Relaxed structures: Al7P4Sb3

One point defect at a time was put into Al7P4Sb3: Al vacancy (site 1 of 3); Sb vacancy; P-on-Sb antisite. The perfect cell has 42 atoms. Its lattice was held, and the atoms relaxed.

A neutral Al vacancy (site 1 of 3) in Al7P4Sb3 (R3), 42-atom cell, relaxed in r2SCAN:
{"group": "P3", "cell": {"a": 10.781, "c": 9.99}, "sites": [["Al", "1b", "1/3", "2/3", 0.6764], ["Al", "1c", "2/3", "1/3", 0.3417], ["Al", "3d", 0.0643, 0.2351, 0.68], ["Al", "3d", 0.1014, 0.4995, 0.349], ["Al", "3d", 0.1222, 0.7159, 0.986], ["Al", "3d", 0.2577, 0.2049, 0.3095], ["Al", "3d", 0.4344, 0.1673, 0.0183], ["Al", "3d", 0.464, 0.3833, 0.6519], ["P", "1a", 0, 0, 0.7398], ["P", "1b", "1/3", "2/3", 0.4362], ["P", "1c", "2/3", "1/3", 0.1024], ["P", "3d", 0.1428, 0.7104, 0.7468], ["P", "3d", 0.2359, 0.1867, 0.076], ["P", "3d", 0.4774, 0.3789, 0.4136], ["Sb", "3d", 0.0507, 0.2405, 0.4126], ["Sb", "3d", 0.0955, 0.474, 0.0854], ["Sb", "3d", 0.4259, 0.1416, 0.7528]]}

A neutral Al vacancy (site 1 of 3) in Al7P4Sb3 (R3), 42-atom cell, relaxed in PBEsol:
{"group": "P3", "cell": {"a": 10.754, "c": 9.963}, "sites": [["Al", "1b", "1/3", "2/3", 0.3233], ["Al", "1c", "2/3", "1/3", 0.6584], ["Al", "3d", 0.0625, 0.837, 0.3174], ["Al", "3d", 0.1014, 0.6037, 0.6519], ["Al", "3d", 0.1188, 0.4034, 0.0151], ["Al", "3d", 0.2572, 0.0526, 0.6935], ["Al", "3d", 0.4321, 0.2632, 0.9818], ["Al", "3d", 0.463, 0.0796, 0.3492], ["P", "1a", 0, 0, 0.2259], ["P", "1b", "1/3", "2/3", 0.5643], ["P", "1c", "2/3", "1/3", 0.8985], ["P", "3d", 0.1437, 0.4308, 0.2544], ["P", "3d", 0.225, 0.0474, 0.9276], ["P", "3d", 0.4772, 0.0984, 0.5882], ["Sb", "3d", 0.05, 0.8119, 0.5851], ["Sb", "3d", 0.096, 0.622, 0.9167], ["Sb", "3d", 0.4247, 0.2844, 0.248]]}

A neutral Sb vacancy in Al7P4Sb3 (R3), 42-atom cell, spin-polarized, relaxed in r2SCAN:
41
Lattice="0 0 -9.9898 10.7811 0 0 -5.3906 -9.3367 0" pbc="T T T"
Al 7.575 -2.507 -9.976
Al -2.467 -6.694 -9.852
Al 1.626 -8.103 -9.809
Al 0.806 -3.801 -9.841
Sb 3.818 -1.354 -7.577
P 0.051 -0.065 -7.619
P -2.248 -6.616 -7.464
Sb 4.697 -5.396 -7.491
P 1.539 -7.995 -7.414
P 0.819 -4.019 -7.438
Sb 7.926 -2.597 -7.282
Al -3.181 -8.722 -6.845
Al 3.853 -7.8 -6.797
Al 0.035 -6.197 -6.728
Al 7.084 -4.977 -6.478
Al 2.985 -3.631 -6.525
Al 6.211 -0.76 -6.508
Al -0.304 -2.17 -6.384
P -0.063 -6.092 -4.321
Sb -3.105 -8.899 -4.212
Sb 3.834 -7.695 -4.143
P 6.912 -4.827 -4.09
P 3.055 -3.58 -4.137
P 6.115 -0.888 -4.107
Al 1.296 -1.995 -3.587
Al -0.625 -8.327 -3.467
Al 2.157 -5.703 -3.479
Al -1.595 -4.366 -3.46
Al 5.342 -3.085 -3.366
Al 6.226 -6.966 -3.161
Al 8.293 -0.653 -3.123
P 5.405 -3.1 -0.951
P 1.406 -1.799 -1.03
Sb -0.775 -8.477 -0.841
P 6.155 -7.162 -0.772
Sb 2.311 -5.743 -0.828
Sb -1.582 -4.39 -0.824
P 8.471 -0.437 -0.739
Al 3.7 -1.549 -0.263
Al 4.813 -5.287 -0.139
Al 0 -0.061 -0.063

A neutral Sb vacancy in Al7P4Sb3 (R3), 42-atom cell, spin-polarized, relaxed in PBEsol:
41
Lattice="0 0 -9.9634 10.7543 0 0 -5.3771 -9.3135 0" pbc="T T T"
Al 7.553 -2.53 -9.941
Al 1.607 -8.079 -9.768
Al -2.46 -6.675 -9.814
Al 0.778 -3.781 -9.801
Sb 3.792 -1.362 -7.567
P 0.056 -0.084 -7.621
Sb 4.7 -5.376 -7.466
P 1.539 -7.984 -7.384
P -2.233 -6.6 -7.434
P 0.802 -4.013 -7.4
Sb 7.961 -2.589 -7.249
Al -3.18 -8.697 -6.827
Al 3.857 -7.791 -6.822
Al 0.042 -6.193 -6.711
Al 2.967 -3.632 -6.497
Al 6.2 -0.781 -6.522
Al 7.087 -4.958 -6.443
Al -0.245 -2.145 -6.288
P -0.048 -6.135 -4.315
Sb -3.113 -8.925 -4.197
Sb 3.891 -7.61 -4.168
P 6.949 -4.8 -4.059
P 3.031 -3.565 -4.115
P 6.078 -0.927 -4.114
Al 1.18 -2.05 -3.647
Al -0.633 -8.332 -3.461
Al 2.148 -5.686 -3.471
Al -1.476 -4.323 -3.51
Al 5.331 -3.12 -3.344
Al 6.284 -6.928 -3.135
Al 8.097 -0.345 -3.04
P 1.376 -1.811 -1.073
Sb -1.58 -4.396 -0.854
P 5.386 -3.098 -0.941
Sb -0.784 -8.475 -0.834
P 6.142 -7.15 -0.762
Sb 2.292 -5.725 -0.819
P 8.448 -0.443 -0.712
Al 3.656 -1.568 -0.28
Al 4.798 -5.28 -0.138
Al 0.023 -0.067 -0.08

A neutral P-on-Sb antisite in Al7P4Sb3 (R3), 42-atom cell, relaxed in r2SCAN:
42
Lattice="0 0 -9.9898 10.7811 0 0 -5.3906 -9.3367 0" pbc="T T T"
Al 1.66 -8.134 -9.854
Al -2.458 -6.693 -9.843
Al 0.79 -3.836 -9.784
P -0.011 -0.039 -7.608
P 1.523 -8.001 -7.453
P -2.287 -6.639 -7.45
Sb 4.632 -5.362 -7.495
Sb 7.739 -2.637 -7.464
Sb 3.8 -1.337 -7.523
P 0.746 -4.002 -7.382
Al -3.231 -8.741 -6.808
Al 3.809 -7.758 -6.796
Al 0.007 -6.225 -6.732
Al -0.594 -2.17 -6.593
Al 7.032 -4.999 -6.49
Al 2.924 -3.595 -6.487
Al 6.192 -0.747 -6.51
P -0.021 -6.181 -4.331
Sb -3.072 -8.9 -4.171
Sb 3.861 -7.587 -4.154
P -0.748 -2.261 -4.163
P 6.938 -4.832 -4.1
P 3.046 -3.538 -4.098
P 6.219 -0.909 -4.116
Al -0.566 -8.386 -3.471
Al 2.163 -5.673 -3.461
Al -1.529 -4.456 -3.521
Al 5.37 -3.086 -3.395
Al 8.466 -0.611 -3.251
Al 6.255 -6.949 -3.157
Al 1.46 -1.924 -3.238
P 5.398 -3.109 -0.992
Sb -1.561 -4.427 -0.866
Sb -0.757 -8.48 -0.838
P 6.16 -7.156 -0.761
Sb 2.312 -5.742 -0.812
P 1.476 -1.784 -0.824
P 8.515 -0.453 -0.831
Al 3.775 -1.543 -0.18
Al 4.816 -5.278 -0.142
Al 7.57 -2.525 -0.125
Al -0.009 -0.031 -0.038

A neutral P-on-Sb antisite in Al7P4Sb3 (R3), 42-atom cell, relaxed in PBEsol:
42
Lattice="0 0 -9.9634 10.7543 0 0 -5.3771 -9.3135 0" pbc="T T T"
Al 1.66 -8.116 -9.826
Al -2.454 -6.679 -9.814
Al 0.787 -3.822 -9.753
P -0.015 -0.043 -7.588
Sb 4.621 -5.347 -7.475
Sb 3.788 -1.334 -7.504
P 1.517 -7.982 -7.433
P -2.278 -6.62 -7.428
P 0.742 -3.992 -7.363
Sb 7.723 -2.628 -7.44
Al -3.228 -8.716 -6.795
Al 3.798 -7.742 -6.779
Al 0.009 -6.21 -6.716
Al -0.588 -2.163 -6.57
Al 7.017 -4.987 -6.464
Al 2.913 -3.587 -6.463
Al 6.174 -0.742 -6.487
P -0.023 -6.171 -4.325
Sb -3.061 -8.883 -4.161
P -0.75 -2.255 -4.151
Sb 3.855 -7.564 -4.142
P 6.922 -4.812 -4.083
P 3.042 -3.53 -4.082
P 6.206 -0.909 -4.1
Al -0.558 -8.364 -3.465
Al 2.152 -5.658 -3.456
Al -1.522 -4.448 -3.52
Al 5.354 -3.075 -3.392
Al 1.453 -1.926 -3.231
Al 8.445 -0.608 -3.243
Al 6.246 -6.927 -3.146
P 5.387 -3.101 -0.996
Sb -1.558 -4.417 -0.87
Sb -0.755 -8.463 -0.837
P 6.145 -7.14 -0.758
Sb 2.305 -5.725 -0.812
P 1.467 -1.779 -0.827
P 8.498 -0.451 -0.831
Al 3.762 -1.546 -0.184
Al 4.807 -5.263 -0.145
Al 7.55 -2.516 -0.124
Al -0.009 -0.031 -0.036
